Relaxed structures: HfPt2SSe5

Sheets with different numbers of (001) layers were taken from layered HfPt2SSe5, stacked as in the bulk. Indices refer to the conventional cell of the ordered crystal (Cm). Each sheet stands free in vacuum, and its atoms and in-plane lattice relaxed.

A sheet of HfPt2SSe5 (Cm), 1 layer, relaxed in PBE+D3(BJ) (VASP):
9
Lattice="9.3794 0.0014 0 -0.7256 3.6159 0 0 0 16.187" pbc="T T F"
Se 8.154 1.636 6.438
Se 4.647 2.813 6.652
Se 1.96 0.393 6.762
Pt 2.619 2.406 8.106
Pt 8.517 3.59 8.057
Hf 6.257 1.256 8.181
Se 0.524 1.986 9.416
Se 3.916 0.786 9.534
S 6.675 3.22 9.678

A sheet of HfPt2SSe5 (Cm), 2 layers, relaxed in PBE+D3(BJ) (VASP) (doubtful: the cells may differ in a second way, such as a distortion that only some of them made, so their differences needn't come from the stated change):
18
Lattice="9.3677 -0.0064 0 -0.7278 3.6265 0 0 0 21.8116" pbc="T T F"
Se 4.656 2.821 6.366
Se 8.177 1.641 6.699
Se 2.136 0.429 6.857
Hf 5.849 1.174 8.068
Pt 0.054 0.011 8.162
Pt 2.83 2.454 8.179
S 6.644 3.22 9.397
Se 0.73 2.033 9.496
Se 3.939 0.79 9.784
Se 7.885 1.582 12.044
Se 1.699 0.341 12.34
Se 4.466 2.782 12.298
Pt 2.382 2.364 13.657
Pt 8.254 3.543 13.66
Hf 6.063 1.217 13.839
Se 0.3 1.946 14.997
Se 3.671 0.737 15.09
S 6.444 3.18 15.335
